Tetragonal Ag2CoNiAl4 from first principles

This crystal was derived from Ru2PtNiAl4 (P4mm; itself made from NiAl by substitution) by replacing Pt by Co, then replacing Ru by Ag.

How was it computed?
We optimised the atoms and lattice with plane-wave r2SCAN in our DFT code, keeping the symmetry. For comparison we relaxed it with PBEsol (our DFT code) and the machine-learned potential PET-OMat-S.

Computing times, on virtual CPUs of a shared AMD EPYC server
Method | k-points | One run
r2SCAN (our DFT code) | 14×14×4 | 2.1 min on 2 CPUs
PBEsol (our DFT code) | 14×14×4 | 2.3 min on 1 CPU
LAK (VASP) | 14×14×4 | not given
PET-OMat-S | n/a | under 1 s on 1 CPU
PBEsol+DMFT (w2dynamics) | 12×12×4 | not given
One run is the wall time to compute the 8-atom cell from scratch, at fixed geometry with those k-points, plus any analysis of its bands, orbitals and charges, which differs between methods. DMFT's k-points and times are for primitive cells, which can have fewer atoms, and one run covers its bands and all the iterations of its loop.

r2SCAN tends to overstate a metal's moments. The density of states is a broadened average over interpolated bands, and can be 20% or more from the value at the Fermi level itself. Bulk Ag2CoNiAl4 was computed with parallel spins. At its relaxed geometry under PBEsol, one antiparallel start ends within 15 meV per magnetic atom, so the true order is left open. That test may not hold for r2SCAN, which finds much larger moments.

Where are the atoms?
The crystal is tetragonal (P4mm). Its primitive cell in extended XYZ format, in Å:
8
Lattice="2.8911 0 0 0 2.8911 0 0 0 13.2801" pbc="T T T"
Al 1.446 1.446 1.703
Al 1.446 1.446 4.433
Al 1.446 1.446 8.276
Al 1.446 1.446 12.151
Ni 0 0 0.244
Ag 0 0 6.372
Ag 0 0 10.173
Co 0 0 3.128

What is known of its stability?
At 0 K, PBEsol finds no imaginary vibration at the zone centre.

What does the calculation predict?
Property | Method and value
Formation energy (eV/atom) | r2SCAN gives −0.309, PBEsol gives −0.351, PET-OMat-S gives −0.324
Spin moment per atom (μB) | r2SCAN gives 0.09, PBEsol gives 0.06
Volume per atom (Å³) | r2SCAN gives 13.88, PBEsol gives 13.71, PET-OMat-S gives 14.28
Bulk modulus (GPa) | r2SCAN gives 132, PBEsol gives 135, PET-OMat-S gives 113
Density of states at E_F (states/eV per atom) | r2SCAN gives 0.26, PBEsol gives 0.32
Shear modulus (GPa) | r2SCAN gives 58, PBEsol gives 51, PET-OMat-S gives 32

It has no band gap in r2SCAN. Dynamical mean-field theory (PBEsol+DMFT in w2dynamics; U = 7.3 eV and J = 0.88 eV on Co d; U = 8.5 eV and J = 0.93 eV on Ni d) describes the paramagnet at 600 K. Such results depend on U and J. The paramagnet is a Fermi liquid. It has a mass enhancement of 1.4 and no large unscreened d moment.